Relaxed structures from a DFT study of Se on O's site in HfO2 (P21/c)

They can include metastable forms and reference structures, such as a clean host or a free molecule. Learned potentials proposed many of the starting structures, and made any amorphous part.

A periodic cell (Hf48O95Se, charge +2), relaxed in r2SCAN:
144
Lattice="-4.249 10.3634 -5.2171 -4.249 -10.3634 -5.2171 -6.8419 0 10.4537" pbc="T T T"
Hf -7.723 0.074 -9.015
O -9.107 1.293 -7.879
O -8.663 -1.323 -7.723
Se -6.275 2.088 -7.508
O -6.845 -4.281 -7.033
Hf -10.293 -0.234 -6.732
Hf -8.013 -2.792 -6.299
Hf -8.374 2.502 -6.186
O -6.299 -6.89 -6.001
O -6.337 -1.585 -6
O -6.372 3.43 -6.008
O -4.455 1.252 -5.359
O -4.48 6.446 -5.352
O -4.479 -9.126 -5.321
O -4.482 -3.925 -5.332
O -9.725 1.253 -5.287
O -9.119 -1.241 -5.11
O -7.294 1.634 -4.572
O -7.271 -3.44 -4.436
O -7.305 6.896 -4.415
Hf -5.594 -7.524 -4.116
Hf -10.69 -2.355 -4.121
Hf -5.568 -2.346 -4.127
Hf -5.567 2.788 -4.111
Hf -5.615 7.95 -4.147
Hf -8.483 -4.932 -3.711
Hf -3.336 -4.941 -3.697
Hf -8.471 0.21 -3.687
Hf -3.335 0.236 -3.7
Hf -8.476 5.418 -3.653
Hf -3.349 5.397 -3.704
O -6.781 -6.024 -3.422
O -11.865 -0.853 -3.395
O -6.763 -0.885 -3.383
O -6.774 4.267 -3.424
O -10.047 -3.823 -2.721
O -4.927 -3.809 -2.717
O -10.028 1.349 -2.713
O -4.919 1.343 -2.74
O -4.919 6.52 -2.738
O -4.533 -6.459 -2.465
O -9.554 -1.31 -2.482
O -4.429 -1.309 -2.503
O -9.57 3.864 -2.467
O -4.433 3.853 -2.498
O -7.683 0.923 -1.854
O -7.752 -4.259 -1.82
O -2.622 -4.343 -1.782
O -12.842 0.892 -1.781
O -2.607 0.889 -1.814
O -7.709 6.063 -1.805
Hf -6.077 -5.323 -1.526
Hf -11.119 -0.183 -1.51
Hf -6 -0.211 -1.521
Hf -5.99 4.975 -1.524
Hf -8.916 -2.767 -1.065
Hf -3.802 -2.798 -1.099
Hf -8.866 2.393 -1.1
Hf -3.775 2.388 -1.079
Hf -8.903 7.557 -1.072
O -7.171 -6.895 -0.792
O -12.318 -1.668 -0.753
O -7.198 -1.682 -0.778
O -2.076 -1.732 -0.824
O -7.161 3.49 -0.798
O -7.185 8.636 -0.797
O -10.484 -3.888 -0.098
O -5.362 -3.91 -0.108
O -10.424 1.29 -0.137
O -5.326 1.268 -0.12
O -10.466 6.446 -0.089
O -5.34 6.459 -0.125
O -9.974 -6.409 0.131
O -4.86 -1.254 0.111
O -9.996 -1.235 0.129
O -9.94 3.947 0.125
O -4.854 3.944 0.111
O -4.934 -6.401 0.179
O -8.194 -8.614 0.836
O -8.155 -3.452 0.815
O -13.278 -3.441 0.82
O -8.097 1.719 0.775
O -3.018 1.72 0.811
O -8.145 6.912 0.815
O -13.201 1.556 0.852
Hf -11.567 -2.357 1.104
Hf -6.423 -2.375 1.093
Hf -11.448 2.833 1.071
Hf -6.41 2.826 1.089
Hf -6.523 -7.542 1.161
Hf -9.345 -4.934 1.538
Hf -9.23 0.218 1.49
Hf -4.215 0.22 1.521
Hf -9.297 5.411 1.535
O -12.626 4.483 1.71
O -7.644 -6.029 1.846
O -7.557 -0.879 1.831
O -2.479 -0.867 1.799
O -7.596 4.316 1.818
O -12.781 -0.845 1.923
O -10.679 1.293 2.444
O -10.904 -3.837 2.509
O -5.793 -3.845 2.518
O -5.761 1.347 2.494
O -10.88 6.529 2.519
O -10.378 -1.356 2.731
O -5.256 -1.338 2.729
O -10.391 3.851 2.735
O -5.285 3.869 2.732
O -10.415 9.037 2.736
O -10.415 -6.513 2.759
O -8.506 0.87 3.437
O -3.47 0.879 3.42
O -8.569 6.067 3.425
O -8.595 -4.325 3.451
Hf -11.982 -5.382 3.714
Hf -6.875 -5.388 3.728
Hf -11.812 -0.278 3.713
Hf -6.826 -0.218 3.715
Hf -11.94 5.034 3.666
Hf -6.846 4.985 3.705
Hf -9.776 -7.973 4.141
Hf -9.692 2.369 4.125
Hf -4.651 2.389 4.135
Hf -9.738 7.557 4.131
Hf -9.727 -2.822 4.161
O -8.035 -6.933 4.443
O -8.017 -1.729 4.422
O -8.027 3.486 4.43
O -6.209 1.269 5.118
O -10.814 -1.259 5.344
O -5.715 -1.251 5.348
O -10.901 3.924 5.335
O -10.878 9.075 5.31
O -10.82 -6.462 5.394
O -9.009 1.743 6.035
O -9.041 -3.398 6.067
Hf -7.291 -2.362 6.31
Hf -7.289 2.822 6.319
Hf -5.092 0.221 6.762
O -8.464 -0.843 7.021
O -8.477 4.321 7.042
O -6.655 1.349 7.736
Hf -7.757 -0.216 8.894

A periodic cell (Hf48O95Se, charge +4), relaxed in r2SCAN:
144
Lattice="-4.249 10.3634 -5.2171 -4.249 -10.3634 -5.2171 -6.8419 0 10.4537" pbc="T T T"
Hf -7.723 0.074 -9.025
O -9.05 1.282 -7.862
O -8.662 -1.321 -7.742
Se -6.302 2.504 -7.624
O -6.854 -4.287 -7.033
Hf -10.308 -0.241 -6.74
Hf -8.026 -2.79 -6.307
Hf -8.414 2.495 -6.158
O -6.328 -1.582 -6.014
O -6.437 3.57 -6.035
O -4.516 1.263 -5.437
O -4.454 -9.114 -5.326
O -4.511 -3.912 -5.328
O -9.75 1.247 -5.283
O -4.465 6.469 -5.33
O -9.12 -1.245 -5.129
O -7.258 1.58 -4.711
O -7.285 -3.441 -4.446
O -7.287 6.864 -4.438
Hf -5.624 -7.532 -4.131
Hf -10.694 -2.364 -4.129
Hf -5.605 -2.334 -4.142
Hf -5.564 2.781 -4.135
Hf -5.624 7.963 -4.137
Hf -8.498 -4.937 -3.72
Hf -3.489 -4.905 -3.691
Hf -8.479 0.198 -3.712
Hf -3.332 0.221 -3.698
Hf -8.475 5.407 -3.663
Hf -3.344 5.402 -3.684
O -6.791 -6.028 -3.423
O -11.885 -0.867 -3.383
O -6.779 -0.889 -3.392
O -6.796 4.218 -3.431
O -4.92 1.341 -2.775
O -10.064 -3.83 -2.723
O -4.958 -3.812 -2.724
O -10.026 1.332 -2.722
O -4.926 6.52 -2.736
O -4.558 -6.464 -2.46
O -9.55 -1.312 -2.503
O -4.444 -1.318 -2.511
O -9.576 3.849 -2.48
O -4.439 3.849 -2.517
O -2.589 -4.292 -1.853
O -7.646 0.957 -1.924
O -7.767 -4.259 -1.831
O -2.611 0.884 -1.831
O -7.708 6.056 -1.821
O -12.847 0.91 -1.74
Hf -6.12 -5.338 -1.511
Hf -11.123 -0.197 -1.54
Hf -5.999 -0.22 -1.532
Hf -5.987 4.973 -1.532
Hf -8.922 -2.768 -1.074
Hf -3.797 -2.793 -1.093
Hf -8.819 2.394 -1.146
Hf -3.788 2.381 -1.093
Hf -8.902 7.551 -1.078
O -7.202 -6.9 -0.782
O -7.214 -1.664 -0.778
O -2.084 -1.718 -0.805
O -7.154 3.489 -0.799
O -2.068 3.465 -0.79
O -7.193 8.637 -0.797
O -12.325 -1.659 -0.738
O -12.282 3.474 -0.705
O -10.403 1.279 -0.164
O -10.501 -3.88 -0.096
O -5.357 -3.922 -0.119
O -5.334 1.259 -0.133
O -10.466 6.432 -0.092
O -5.349 6.455 -0.13
O -10.002 -6.418 0.124
O -4.863 -1.267 0.106
O -10.002 -1.235 0.12
O -9.898 3.94 0.097
O -4.856 3.936 0.104
O -4.971 -6.419 0.184
O -8.219 -8.637 0.834
O -8.153 -3.473 0.791
O -13.281 -3.416 0.839
O -8.104 1.701 0.755
O -3.021 1.699 0.796
O -8.146 6.907 0.81
O -13.25 1.727 0.969
Hf -11.289 2.727 0.979
Hf -11.561 -2.367 1.102
Hf -6.423 -2.393 1.08
Hf -6.41 2.817 1.086
Hf -6.555 -7.561 1.166
Hf -9.354 -4.944 1.522
Hf -9.203 0.181 1.487
Hf -4.232 0.211 1.516
Hf -9.282 5.409 1.528
O -7.564 -0.913 1.846
O -2.494 -0.874 1.806
O -7.611 4.297 1.821
O -7.669 -6.059 1.856
O -12.771 -0.745 1.947
O -12.932 4.067 1.938
O -10.718 1.235 2.428
O -10.911 -3.856 2.51
O -5.792 -3.859 2.507
O -5.778 1.33 2.492
O -10.915 6.487 2.508
O -10.361 -1.403 2.727
O -5.265 -1.346 2.73
O -10.456 3.853 2.685
O -5.299 3.86 2.726
O -10.426 9.014 2.735
O -10.425 -6.52 2.754
O -8.581 -4.33 3.41
O -8.53 0.853 3.427
O -3.47 0.889 3.406
O -8.589 6.063 3.425
Hf -12 -5.39 3.704
Hf -6.864 -5.386 3.705
Hf -11.739 -0.325 3.722
Hf -6.836 -0.239 3.723
Hf -6.854 4.979 3.702
Hf -11.907 5.114 3.742
Hf -9.786 -7.938 4.14
Hf -9.701 2.365 4.1
Hf -4.674 2.374 4.129
Hf -9.721 7.575 4.135
Hf -9.715 -2.878 4.159
O -8.039 -1.748 4.443
O -8.055 3.484 4.42
O -6.234 1.256 5.114
O -10.791 -1.279 5.341
O -10.924 3.933 5.318
O -10.882 9.085 5.309
O -10.861 -6.436 5.382
O -5.733 -1.264 5.353
O -8.98 -3.584 6.027
O -9.049 1.736 6.006
Hf -7.298 -2.388 6.305
Hf -7.307 2.808 6.307
Hf -5.113 0.212 6.767
O -8.489 -0.889 7.032
O -8.49 4.309 7.039
O -6.668 1.339 7.73
Hf -7.761 -0.218 8.892

A periodic cell (Hf48O95Se, charge -2), relaxed in r2SCAN:
144
Lattice="-4.249 10.3634 -5.2171 -4.249 -10.3634 -5.2171 -6.8419 0 10.4537" pbc="T T T"
Hf -7.624 0.219 -8.896
O -8.674 -1.394 -7.743
Se -6.246 1.75 -7.293
O -6.854 -4.315 -7.048
Hf -10.146 -0.181 -6.727
Hf -8.036 -2.828 -6.307
Hf -8.278 2.446 -6.169
O -6.311 -1.748 -6.01
O -6.561 3.882 -5.739
O -4.486 6.423 -5.351
O -4.515 -9.105 -5.333
O -4.487 -3.953 -5.341
O -4.38 1.173 -5.305
O -9.815 1.286 -5.234
O -9.091 -1.296 -5.106
O -7.287 -3.476 -4.417
O -7.369 1.821 -4.352
O -7.282 6.881 -4.429
Hf -5.577 -7.531 -4.129
Hf -10.69 -2.36 -4.14
Hf -5.585 -2.374 -4.122
Hf -5.632 2.867 -4.137
Hf -5.568 7.986 -4.132
Hf -8.484 -4.957 -3.692
Hf -3.365 -4.955 -3.7
Hf -8.47 0.235 -3.746
Hf -3.344 0.226 -3.695
Hf -8.459 5.41 -3.668
Hf -3.364 5.381 -3.714
O -6.79 -6.046 -3.408
O -11.874 -0.879 -3.413
O -6.745 -0.853 -3.438
O -6.811 4.266 -3.261
O -5.015 -8.999 -2.754
O -10.046 -3.84 -2.719
O -4.949 -3.823 -2.726
O -10.037 1.34 -2.698
O -4.926 1.347 -2.731
O -4.929 6.486 -2.733
O -4.511 -6.453 -2.467
O -9.556 -1.321 -2.499
O -4.442 -1.314 -2.492
O -4.452 3.851 -2.496
O -9.577 3.85 -2.438
O -2.587 -4.196 -1.89
O -12.793 0.91 -1.904
O -7.746 -4.28 -1.813
O -7.715 0.885 -1.82
O -2.599 0.887 -1.818
O -7.706 6.081 -1.795
Hf -6.052 -5.359 -1.513
Hf -11.118 -0.202 -1.533
Hf -6.013 -0.194 -1.531
Hf -6.008 4.955 -1.488
Hf -8.913 -2.782 -1.082
Hf -3.786 -2.787 -1.099
Hf -8.898 2.368 -1.075
Hf -3.789 2.368 -1.093
Hf -8.869 7.562 -1.065
O -7.206 -6.876 -0.798
O -12.315 -1.69 -0.778
O -7.189 -1.702 -0.805
O -2.083 -1.688 -0.785
O -2.08 3.477 -0.811
O -7.161 8.656 -0.793
O -7.199 3.488 -0.743
O -10.471 -3.912 -0.114
O -5.347 -3.893 -0.13
O -10.43 1.244 -0.132
O -5.351 1.264 -0.126
O -10.461 6.427 -0.105
O -5.351 6.433 -0.105
O -9.987 -6.419 0.113
O -9.986 -1.267 0.116
O -4.868 -1.243 0.121
O -4.864 3.925 0.118
O -4.997 -6.376 0.195
O -9.994 3.903 0.16
O -13.171 1.519 0.548
O -8.21 -8.607 0.806
O -13.263 -3.488 0.796
O -8.142 -3.468 0.793
O -8.093 1.685 0.786
O -3.049 1.728 0.788
O -8.147 6.886 0.814
Hf -6.491 -7.551 1.15
Hf -11.562 -2.384 1.083
Hf -6.409 -2.386 1.081
Hf -11.594 2.752 1.122
Hf -6.422 2.807 1.098
Hf -9.338 -4.955 1.524
Hf -9.247 0.197 1.494
Hf -4.177 0.214 1.541
Hf -9.352 5.376 1.548
O -7.56 -0.905 1.826
O -2.482 -0.884 1.811
O -7.622 4.293 1.83
O -12.735 4.365 1.786
O -7.658 -6.052 1.85
O -12.756 -0.947 1.895
O -10.646 1.295 2.441
O -10.91 -3.862 2.497
O -5.776 -3.854 2.492
O -5.76 1.324 2.495
O -10.884 6.54 2.498
O -10.428 -6.506 2.716
O -10.344 -1.382 2.713
O -5.258 -1.349 2.732
O -5.304 3.85 2.725
O -10.409 9.043 2.738
O -10.411 3.865 2.76
O -8.579 -4.309 3.41
O -8.496 0.859 3.436
O -3.448 0.878 3.413
O -8.575 6.062 3.422
Hf -11.985 -5.41 3.699
Hf -6.875 -5.415 3.737
Hf -11.862 -0.371 3.714
Hf -6.836 -0.237 3.708
Hf -12.043 4.941 3.716
Hf -6.869 4.965 3.697
Hf -9.763 -8.022 4.112
Hf -9.734 -2.845 4.149
Hf -9.738 2.344 4.127
Hf -4.629 2.361 4.123
Hf -9.772 7.548 4.133
O -8.068 -6.885 4.443
O -8.032 -1.732 4.425
O -8.043 3.467 4.424
O -6.211 1.248 5.101
O -10.833 -6.463 5.35
O -5.727 -1.272 5.345
O -10.87 3.884 5.346
O -10.849 9.087 5.331
O -10.813 -1.321 5.37
O -9.005 -3.473 6.005
O -8.968 1.703 6.035
Hf -7.299 -2.379 6.316
Hf -7.292 2.811 6.301
Hf -5.084 0.221 6.731
O -8.476 -0.889 7.047
O -8.494 4.293 7.029
O -6.65 1.331 7.718
Hf -7.73 -0.22 8.933

A periodic cell (Hf48O95Se, charge -1, atomic moments summing to 0.7 μB), relaxed in r2SCAN:
144
Lattice="-4.249 10.3634 -5.2171 -4.249 -10.3634 -5.2171 -6.8419 0 10.4537" pbc="T T T"
Hf -7.618 0.214 -8.97
O -8.656 -1.334 -7.733
Se -6.293 1.697 -7.276
O -6.843 -4.291 -7.048
Hf -10.203 -0.192 -6.737
Hf -8.023 -2.798 -6.313
Hf -8.278 2.513 -6.161
O -6.308 -1.683 -6.008
O -6.562 3.875 -5.743
O -4.503 -9.107 -5.342
O -4.484 -3.944 -5.342
O -4.373 1.173 -5.31
O -9.755 1.287 -5.262
O -4.485 6.426 -5.346
O -9.097 -1.253 -5.111
O -7.279 -3.453 -4.428
O -7.354 1.784 -4.375
O -7.272 6.885 -4.432
Hf -5.581 -7.533 -4.122
Hf -10.692 -2.36 -4.14
Hf -5.575 -2.359 -4.124
Hf -5.625 2.861 -4.131
Hf -5.569 7.989 -4.138
Hf -3.361 -4.952 -3.701
Hf -8.476 -4.943 -3.704
Hf -8.476 0.233 -3.706
Hf -3.339 0.232 -3.696
Hf -8.442 5.417 -3.665
Hf -3.358 5.388 -3.712
O -6.781 -6.034 -3.417
O -11.866 -0.872 -3.422
O -6.75 -0.854 -3.418
O -6.804 4.258 -3.258
O -4.957 -9.017 -2.736
O -10.045 -3.832 -2.727
O -4.945 -3.815 -2.73
O -10.035 1.344 -2.707
O -4.925 1.356 -2.732
O -4.917 6.517 -2.732
O -4.514 -6.446 -2.464
O -9.557 -1.315 -2.495
O -4.439 -1.308 -2.496
O -4.442 3.866 -2.497
O -9.57 3.856 -2.439
O -2.585 -4.197 -1.89
O -12.794 0.92 -1.918
O -7.745 -4.272 -1.822
O -7.718 0.888 -1.808
O -2.599 0.888 -1.818
O -7.7 6.084 -1.794
Hf -6.059 -5.342 -1.517
Hf -11.127 -0.194 -1.532
Hf -6.008 -0.192 -1.528
Hf -5.998 4.966 -1.487
Hf -8.912 -2.776 -1.083
Hf -3.783 -2.785 -1.103
Hf -8.895 2.384 -1.07
Hf -3.784 2.379 -1.098
Hf -8.879 7.558 -1.071
O -7.196 -6.88 -0.806
O -12.316 -1.687 -0.789
O -7.184 -1.699 -0.803
O -2.077 -1.688 -0.791
O -2.072 3.475 -0.806
O -7.164 8.655 -0.802
O -7.191 3.496 -0.744
O -10.466 -3.913 -0.119
O -5.341 -3.886 -0.135
O -10.426 1.25 -0.14
O -5.342 1.271 -0.123
O -10.456 6.426 -0.107
O -5.338 6.457 -0.112
O -9.978 -6.422 0.109
O -9.985 -1.264 0.108
O -4.864 -1.238 0.113
O -4.86 3.936 0.116
O -4.998 -6.364 0.205
O -9.998 3.898 0.165
O -13.163 1.501 0.533
O -8.191 -8.619 0.789
O -13.262 -3.484 0.789
O -8.139 -3.467 0.792
O -8.097 1.699 0.791
O -3.04 1.73 0.792
O -8.148 6.889 0.813
Hf -6.497 -7.55 1.147
Hf -11.559 -2.383 1.075
Hf -6.407 -2.386 1.08
Hf -11.592 2.745 1.124
Hf -6.421 2.816 1.097
Hf -9.335 -4.955 1.52
Hf -9.24 0.198 1.483
Hf -4.192 0.218 1.527
Hf -9.348 5.375 1.544
O -7.652 -6.057 1.846
O -7.55 -0.894 1.816
O -2.48 -0.876 1.808
O -12.745 4.337 1.804
O -7.619 4.299 1.828
O -12.74 -0.939 1.886
O -10.656 1.277 2.441
O -10.903 -3.859 2.493
O -5.769 -3.856 2.492
O -5.757 1.332 2.49
O -10.888 6.527 2.498
O -10.424 -6.503 2.715
O -10.322 -1.392 2.705
O -5.254 -1.347 2.726
O -5.298 3.86 2.72
O -10.408 9.039 2.729
O -10.426 3.846 2.764
O -8.572 -4.318 3.405
O -8.501 0.854 3.432
O -3.452 0.881 3.407
O -8.578 6.057 3.419
Hf -11.982 -5.404 3.7
Hf -6.87 -5.418 3.736
Hf -11.804 -0.368 3.712
Hf -6.833 -0.234 3.704
Hf -12.04 4.951 3.718
Hf -6.866 4.97 3.694
Hf -9.759 -8.009 4.098
Hf -9.719 -2.854 4.147
Hf -9.728 2.342 4.126
Hf -4.638 2.373 4.118
Hf -9.767 7.544 4.126
O -8.069 -6.885 4.449
O -8.018 -1.739 4.419
O -8.038 3.467 4.42
O -6.208 1.252 5.099
O -5.723 -1.273 5.337
O -10.88 3.882 5.344
O -10.844 9.091 5.323
O -10.835 -6.466 5.36
O -10.793 -1.322 5.365
O -8.994 -3.486 6.003
O -8.971 1.716 6.039
Hf -7.293 -2.384 6.312
Hf -7.291 2.816 6.301
Hf -5.084 0.22 6.721
O -8.473 -0.886 7.038
O -8.49 4.304 7.029
O -6.649 1.334 7.713
Hf -7.733 -0.22 8.914

A periodic cell (Hf48O95Se, charge +1, atomic moments summing to 0.8 μB), relaxed in r2SCAN:
144
Lattice="-4.249 10.3634 -5.2171 -4.249 -10.3634 -5.2171 -6.8419 0 10.4537" pbc="T T T"
Hf -7.623 0.162 -8.975
O -9.093 1.387 -7.943
O -8.662 -1.347 -7.717
O -6.899 -4.411 -7
Hf -10.258 -0.212 -6.719
Hf -7.993 -2.851 -6.312
Hf -8.238 2.623 -6.236
O -6.112 -1.976 -6.142
Se -7.098 0.383 -6.141
O -6.352 3.399 -6.063
O -4.485 -9.136 -5.336
O -4.447 -3.984 -5.314
O -4.409 1.227 -5.333
O -9.712 1.315 -5.306
O -4.493 6.427 -5.337
O -9.182 -1.291 -5.085
O -7.299 -3.446 -4.406
O -7.313 6.942 -4.395
O -7.431 1.943 -4.233
Hf -5.595 -7.547 -4.139
Hf -10.707 -2.375 -4.123
Hf -5.56 -2.405 -4.15
Hf -5.585 2.822 -4.119
Hf -5.582 7.974 -4.132
Hf -8.496 -4.96 -3.709
Hf -3.349 -4.975 -3.69
Hf -8.475 0.201 -3.701
Hf -3.326 0.222 -3.682
Hf -8.465 5.438 -3.663
Hf -3.353 5.374 -3.7
O -6.712 4.389 -3.452
O -6.775 -6.032 -3.428
O -11.873 -0.872 -3.39
O -6.739 -0.884 -3.435
O -10.058 -3.842 -2.719
O -4.93 -3.828 -2.724
O -10.055 1.325 -2.7
O -4.932 1.334 -2.742
O -4.908 6.521 -2.723
O -4.5 -6.434 -2.497
O -9.551 -1.326 -2.491
O -4.423 -1.329 -2.508
O -9.544 3.842 -2.484
O -4.446 3.831 -2.508
O -7.767 -4.287 -1.814
O -2.628 -4.337 -1.782
O -7.739 0.827 -1.791
O -12.851 0.853 -1.76
O -2.613 0.857 -1.802
O -7.725 6.053 -1.788
Hf -6.085 -5.325 -1.529
Hf -11.122 -0.216 -1.507
Hf -6.005 -0.228 -1.532
Hf -6.002 4.969 -1.527
Hf -8.92 -2.78 -1.072
Hf -3.787 -2.794 -1.091
Hf -8.886 2.363 -1.097
Hf -3.79 2.366 -1.09
Hf -8.908 7.558 -1.07
O -7.188 -6.888 -0.799
O -12.302 -1.733 -0.774
O -7.181 -1.729 -0.805
O -2.052 -1.736 -0.813
O -7.167 3.448 -0.83
O -2.054 3.423 -0.82
O -7.203 8.656 -0.805
O -10.478 -3.917 -0.101
O -5.362 -3.895 -0.116
O -5.349 1.25 -0.122
O -10.456 1.257 -0.099
O -10.468 6.422 -0.099
O -5.348 6.424 -0.12
O -9.972 -6.43 0.121
O -4.937 -6.362 0.143
O -4.862 -1.252 0.109
O -9.986 -1.25 0.111
O -9.975 3.91 0.129
O -4.863 3.919 0.105
O -8.192 -8.629 0.834
O -13.287 -3.451 0.849
O -8.159 -3.46 0.818
O -8.137 1.728 0.802
O -3.044 1.719 0.807
O -8.168 6.894 0.813
O -13.283 1.705 0.904
Hf -6.483 -7.572 1.127
Hf -11.559 -2.391 1.097
Hf -6.433 -2.376 1.083
Hf -11.546 2.786 1.106
Hf -6.422 2.808 1.081
Hf -9.331 -4.971 1.531
Hf -9.275 0.216 1.489
Hf -4.214 0.211 1.527
Hf -9.327 5.381 1.531
O -7.624 -6.055 1.831
O -7.575 -0.85 1.79
O -2.464 -0.847 1.808
O -12.724 4.303 1.818
O -7.604 4.307 1.803
O -12.677 -0.82 1.867
O -10.906 -3.886 2.515
O -5.792 -3.847 2.509
O -10.875 1.279 2.513
O -5.778 1.336 2.494
O -10.9 6.488 2.513
O -10.407 -6.542 2.746
O -10.276 -1.44 2.68
O -5.29 -1.337 2.729
O -10.419 3.813 2.735
O -5.296 3.85 2.722
O -10.411 9.005 2.744
O -8.575 -4.364 3.437
O -8.597 0.833 3.43
O -3.465 0.877 3.418
O -8.591 6.031 3.434
Hf -11.977 -5.422 3.707
Hf -6.851 -5.427 3.718
Hf -11.64 -0.327 3.711
Hf -6.859 -0.228 3.706
Hf -11.992 4.951 3.702
Hf -6.859 4.967 3.697
Hf -4.65 2.376 4.134
Hf -9.759 7.53 4.143
Hf -9.767 -7.996 4.163
Hf -9.705 -2.891 4.16
Hf -9.724 2.38 4.155
O -8.04 -6.936 4.445
O -8.011 -1.76 4.412
O -8.022 3.451 4.417
O -6.218 1.25 5.104
O -10.751 -1.294 5.348
O -5.727 -1.26 5.35
O -10.871 3.915 5.333
O -10.837 9.099 5.346
O -10.843 -6.473 5.366
O -8.994 -3.482 6.058
O -8.993 1.731 6.052
Hf -7.284 -2.389 6.321
Hf -7.278 2.8 6.319
Hf -5.089 0.207 6.762
O -8.456 -0.871 7.026
O -8.464 4.311 7.018
O -6.648 1.321 7.728
Hf -7.733 -0.228 8.912

A periodic cell (Hf48O95Se, charge +3, atomic moments summing to 0.8 μB), relaxed in r2SCAN:
144
Lattice="-4.249 10.3634 -5.2171 -4.249 -10.3634 -5.2171 -6.8419 0 10.4537" pbc="T T T"
Hf -7.727 0.074 -9.005
O -9.087 1.285 -7.862
O -8.661 -1.324 -7.723
Se -6.245 2.209 -7.506
O -6.853 -4.287 -7.03
Hf -10.305 -0.245 -6.73
Hf -8.02 -2.796 -6.296
Hf -8.408 2.48 -6.163
O -6.418 3.461 -6.058
O -6.329 -1.593 -6.003
O -4.495 1.253 -5.391
O -4.467 -9.121 -5.314
O -4.488 -3.923 -5.326
O -9.745 1.24 -5.272
O -4.473 6.455 -5.346
O -9.119 -1.246 -5.11
O -7.289 1.616 -4.615
O -7.275 -3.444 -4.433
O -7.303 6.888 -4.414
Hf -5.601 -7.529 -4.121
Hf -10.691 -2.358 -4.116
Hf -5.578 -2.353 -4.125
Hf -5.567 2.779 -4.111
Hf -5.619 7.952 -4.143
Hf -8.487 -4.938 -3.709
Hf -3.373 -4.939 -3.69
Hf -8.475 0.197 -3.684
Hf -3.333 0.227 -3.689
Hf -8.479 5.413 -3.656
Hf -3.353 5.399 -3.696
O -6.778 -6.026 -3.418
O -11.872 -0.855 -3.381
O -6.764 -0.887 -3.386
O -6.781 4.25 -3.44
O -4.921 1.343 -2.75
O -10.049 -3.826 -2.716
O -4.931 -3.821 -2.714
O -10.029 1.343 -2.705
O -4.924 6.518 -2.735
O -4.527 -6.484 -2.463
O -9.553 -1.311 -2.482
O -4.434 -1.317 -2.502
O -4.438 3.848 -2.505
O -9.573 3.858 -2.47
O -7.673 0.928 -1.868
O -7.755 -4.267 -1.815
O -2.611 -4.329 -1.79
O -2.611 0.884 -1.814
O -7.712 6.055 -1.808
O -12.856 0.89 -1.738
Hf -6.087 -5.334 -1.521
Hf -11.122 -0.185 -1.509
Hf -5.999 -0.218 -1.52
Hf -5.991 4.974 -1.525
Hf -8.916 -2.77 -1.064
Hf -3.8 -2.8 -1.091
Hf -8.853 2.392 -1.112
Hf -3.78 2.386 -1.079
Hf -8.904 7.554 -1.072
O -7.177 -6.907 -0.786
O -7.201 -1.682 -0.778
O -2.078 -1.728 -0.814
O -12.276 3.435 -0.761
O -7.157 3.484 -0.802
O -2.056 3.469 -0.783
O -7.188 8.631 -0.791
O -12.32 -1.666 -0.739
O -10.492 -3.884 -0.092
O -5.361 -3.92 -0.107
O -10.427 1.294 -0.132
O -5.329 1.263 -0.121
O -10.464 6.443 -0.088
O -5.344 6.454 -0.123
O -9.986 -6.413 0.132
O -4.862 -1.26 0.113
O -9.998 -1.233 0.13
O -4.854 3.939 0.11
O -9.923 3.953 0.116
O -4.948 -6.416 0.182
O -8.211 -8.619 0.85
O -8.157 -3.457 0.813
O -13.282 -3.427 0.837
O -8.105 1.719 0.775
O -3.019 1.712 0.811
O -8.144 6.914 0.817
O -13.244 1.668 0.949
Hf -11.383 2.819 1.046
Hf -11.565 -2.363 1.106
Hf -6.425 -2.381 1.092
Hf -6.41 2.821 1.09
Hf -6.541 -7.55 1.172
Hf -9.35 -4.938 1.534
Hf -9.223 0.207 1.491
Hf -4.222 0.216 1.523
Hf -9.282 5.415 1.535
O -7.652 -6.035 1.848
O -7.561 -0.887 1.836
O -2.483 -0.87 1.805
O -7.593 4.315 1.819
O -12.691 4.385 1.763
O -12.773 -0.79 1.936
O -10.708 1.263 2.448
O -10.908 -3.846 2.513
O -5.795 -3.85 2.517
O -5.768 1.34 2.497
O -10.888 6.513 2.516
O -10.371 -1.38 2.735
O -5.261 -1.341 2.734
O -10.388 3.848 2.719
O -5.287 3.864 2.735
O -10.42 9.028 2.742
O -10.421 -6.516 2.758
O -8.592 -4.331 3.442
O -8.52 0.863 3.435
O -3.474 0.877 3.422
O -8.573 6.068 3.43
Hf -11.991 -5.383 3.713
Hf -6.869 -5.385 3.72
Hf -11.774 -0.313 3.728
Hf -6.829 -0.224 3.72
Hf -6.847 4.982 3.707
Hf -11.923 5.067 3.674
Hf -9.782 -7.949 4.143
Hf -9.692 2.367 4.12
Hf -4.66 2.382 4.139
Hf -9.732 7.564 4.139
Hf -9.719 -2.848 4.165
O -8.023 -1.735 4.432
O -8.037 3.483 4.429
O -6.222 1.264 5.122
O -10.801 -1.268 5.347
O -10.935 3.924 5.321
O -10.879 9.083 5.318
O -10.835 -6.451 5.388
O -5.719 -1.252 5.355
O -9.035 1.742 6.028
O -9.018 -3.454 6.061
Hf -7.29 -2.367 6.311
Hf -7.298 2.816 6.319
Hf -5.101 0.216 6.774
O -8.472 -0.856 7.03
O -8.487 4.316 7.041
O -6.662 1.347 7.74
Hf -7.756 -0.216 8.902
